Relaxed structures: Ga6N3P2As

In Ga6N3P2As, one P atom in 4 was replaced by Si, S or Se. All runs used one cell of 24 atoms, in which the atoms and the lattice relaxed.

Ga6N3P2As (C222), relaxed in PBEsol (our DFT code):
{"group": "C222", "cell": {"a": 5.034, "b": 14.753, "c": 5.01}, "sites": [["As", "2a", 0, 0, 0], ["Ga", "4k", 0.25, 0.25, 0.1814], ["Ga", "8l", 0.1962, 0.4143, 0.7339], ["N", "2c", 0, 0.5, 0.5], ["N", "4g", 0, 0.336, 0], ["P", "4h", 0, 0.1728, 0.5]]}

Ga6N3P2As (C222), relaxed in vdW-DF3-opt1 (Quantum ESPRESSO):
{"group": "C222", "cell": {"a": 5.043, "b": 14.809, "c": 5.02}, "sites": [["As", "2d", 0, 0, 0.5], ["Ga", "4k", 0.25, 0.25, 0.6824], ["Ga", "8l", 0.1973, 0.4145, 0.2343], ["N", "2b", 0, 0.5, 0], ["N", "4h", 0, 0.336, 0.5], ["P", "4g", 0, 0.1725, 0]]}

Si substituting for P in Ga6N3P2As (C222), 1 in 4, spin-polarized, relaxed in r2SCAN (our DFT code):
24
Lattice="5.0792 0.0029 5.0276 -5.0857 0.007 5.0343 2.5443 -7.3793 -0.0089" pbc="T T T"
Ga 1.267 -3.703 1.584
N -0.006 -4.974 2.483
N 2.541 -2.44 2.508
As -0.007 -0.003 2.559
Ga -1.261 -3.661 3.387
Ga 3.811 -3.697 3.441
Ga 1.607 -1.289 3.843
Ga 0.974 -6.107 3.852
N -0.036 -7.355 5.035
N 5.116 -7.364 5.012
P -2.512 -4.826 5.027
P 2.511 -4.825 5.031
Si -0.01 -2.519 5.016
P 5.077 -2.535 5.03
Ga -1 -6.104 6.235
Ga 4.08 -6.121 6.177
Ga -1.6 -1.283 6.206
Ga 3.545 -1.251 6.219
Ga 1.267 -3.649 6.653
N 2.534 -2.402 7.547
As -0.005 -0.008 7.512
N 0.003 -4.954 7.566
Ga 1.025 -6.109 8.867
Ga 1.528 -1.248 8.88

Si substituting for P in Ga6N3P2As (C222), 1 in 4, spin-polarized, relaxed in PBEsol (our DFT code) (doubtful):
24
Lattice="5.066 -0.0252 5.0357 -5.0732 0.0182 5.0429 2.5664 -7.3546 0.0034" pbc="T T T"
Ga 1.285 -3.692 1.594
N 0.019 -4.954 2.494
N 2.537 -2.437 2.528
As 2.556 -7.353 2.567
Ga 3.82 -3.696 3.443
Ga -1.241 -3.647 3.354
Ga 0.997 -6.073 3.877
Ga 1.574 -1.307 3.852
P -2.458 -4.779 5.044
P 5.085 -2.558 5.042
N 2.562 -0.02 5.03
N -0.012 -7.312 5.056
P 2.542 -4.808 5.057
Si -0.044 -2.542 5.076
Ga 4.099 -6.122 6.182
Ga -1.62 -1.271 6.207
Ga 3.544 -1.271 6.218
Ga -0.971 -6.075 6.257
Ga 1.268 -3.659 6.673
As 0.004 -0.027 7.526
N 0.027 -4.958 7.604
N 2.547 -2.409 7.557
Ga 1.043 -6.108 8.89
Ga 1.545 -1.267 8.894

S substituting for P in Ga6N3P2As (C222), 1 in 4, relaxed in r2SCAN (our DFT code):
24
Lattice="5.0428 0.0033 5.0378 -5.0383 -0.0009 5.0332 2.5172 -7.4316 -0.0006" pbc="T T T"
Ga 1.254 -3.717 1.579
N 0 -4.947 2.54
N 2.523 -2.47 2.509
As -0.014 -0.006 2.527
Ga -1.307 -3.755 3.423
Ga 3.788 -3.711 3.455
Ga 0.974 -6.162 3.849
Ga 1.584 -1.23 3.796
P -2.515 -4.903 5.047
P 2.511 -4.883 5.023
S 0.001 -2.526 5.036
P 5.042 -2.542 5.04
N -2.509 -0.023 5.032
N 2.514 -0.003 5.037
Ga -0.978 -6.179 6.233
Ga 4.064 -6.146 6.225
Ga 3.505 -1.267 6.223
Ga -1.567 -1.23 6.272
Ga 1.305 -3.749 6.651
As 2.536 -7.428 7.544
N 0.002 -4.95 7.53
N 2.518 -2.458 7.559
Ga 0.984 -6.161 8.866
Ga 1.532 -1.272 8.886

S substituting for P in Ga6N3P2As (C222), 1 in 4, relaxed in PBEsol (our DFT code):
24
Lattice="5.049 0.0032 5.032 -5.0465 -0.0018 5.0295 2.5202 -7.3777 -0.0004" pbc="T T T"
Ga 1.256 -3.693 1.592
N -0.002 -4.923 2.538
N 2.525 -2.444 2.508
As -0.014 -0.004 2.522
Ga -1.31 -3.724 3.411
Ga 3.79 -3.687 3.439
Ga 1.582 -1.226 3.798
Ga 0.974 -6.114 3.853
P -2.52 -4.859 5.042
P 2.513 -4.837 5.02
S 0.002 -2.521 5.03
P 5.048 -2.538 5.035
N -2.512 -0.024 5.027
N 2.516 0.001 5.031
Ga -0.978 -6.133 6.22
Ga 4.066 -6.098 6.215
Ga 3.507 -1.261 6.208
Ga -1.568 -1.229 6.261
Ga 1.306 -3.718 6.655
As 2.537 -7.376 7.541
N 0 -4.924 7.521
N 2.521 -2.424 7.55
Ga 0.981 -6.11 8.862
Ga 1.533 -1.27 8.886

Se substituting for P in Ga6N3P2As (C222), 1 in 4, relaxed in r2SCAN (our DFT code):
24
Lattice="5.0704 0.0015 5.0513 -5.0663 -0.0017 5.0472 2.5318 -7.4626 0.0012" pbc="T T T"
Ga 1.259 -3.729 1.587
As 2.515 -7.458 2.525
N 0.001 -4.989 2.525
N 2.535 -2.476 2.523
Ga -1.335 -3.81 3.389
Ga 3.807 -3.729 3.468
Ga 1.625 -1.192 3.773
Ga 0.976 -6.19 3.856
P 2.531 -4.918 5.039
N -2.542 -0.005 5.045
P -2.532 -4.912 5.062
P 5.07 -2.554 5.053
Se 0.004 -2.543 5.051
N 2.546 -0.001 5.05
Ga 4.086 -6.192 6.234
Ga 3.528 -1.278 6.243
Ga -0.993 -6.191 6.252
Ga -1.62 -1.189 6.322
Ga 1.339 -3.811 6.71
As 2.553 -7.457 7.576
N 0.002 -4.988 7.573
N 2.534 -2.473 7.577
Ga 1.002 -6.187 8.905
Ga 1.542 -1.281 8.908

Se substituting for P in Ga6N3P2As (C222), 1 in 4, relaxed in PBEsol (our DFT code):
24
Lattice="5.0729 0.0014 5.0454 -5.0706 -0.0023 5.0431 2.5332 -7.4194 0.0012" pbc="T T T"
Ga 1.259 -3.708 1.598
As 2.518 -7.412 2.521
N 0.001 -4.969 2.522
N 2.537 -2.458 2.52
Ga -1.34 -3.79 3.374
Ga 3.809 -3.707 3.453
Ga 1.625 -1.189 3.774
Ga 0.974 -6.152 3.858
P 2.532 -4.879 5.032
Se 0.003 -2.543 5.047
P 5.073 -2.55 5.047
N -2.545 -0.005 5.039
N 2.547 0 5.045
P -2.537 -4.874 5.058
Ga -0.992 -6.152 6.241
Ga 4.089 -6.152 6.222
Ga 3.527 -1.272 6.232
Ga -1.621 -1.188 6.312
Ga 1.342 -3.79 6.716
As 2.551 -7.412 7.57
N -0.001 -4.967 7.566
N 2.535 -2.446 7.569
Ga 0.997 -6.148 8.9
Ga 1.544 -1.277 8.905

Se substituting for P in Ga6N3P2As (C222), 1 in 4, relaxed in vdW-DF3-opt1 (Quantum ESPRESSO):
24
Lattice="5.0849 0.0015 5.0579 -5.0798 -0.0015 5.0528 2.539 -7.4524 0.0013" pbc="T T T"
Ga 1.261 -3.723 1.597
As 2.521 -7.444 2.524
N 0.001 -4.989 2.53
N 2.542 -2.468 2.526
Ga -1.339 -3.803 3.391
Ga 3.819 -3.723 3.465
Ga 1.62 -1.19 3.779
Ga 0.983 -6.182 3.865
P 2.539 -4.905 5.044
P -2.54 -4.9 5.07
P 5.085 -2.558 5.059
Se 0.005 -2.549 5.058
N -2.547 -0.006 5.051
N 2.552 -0.002 5.056
Ga 4.094 -6.183 6.239
Ga 3.54 -1.276 6.247
Ga -0.997 -6.183 6.256
Ga -1.614 -1.188 6.328
Ga 1.345 -3.804 6.722
As 2.562 -7.445 7.588
N 0.002 -4.988 7.58
N 2.543 -2.459 7.586
Ga 1.008 -6.179 8.917
Ga 1.545 -1.281 8.923
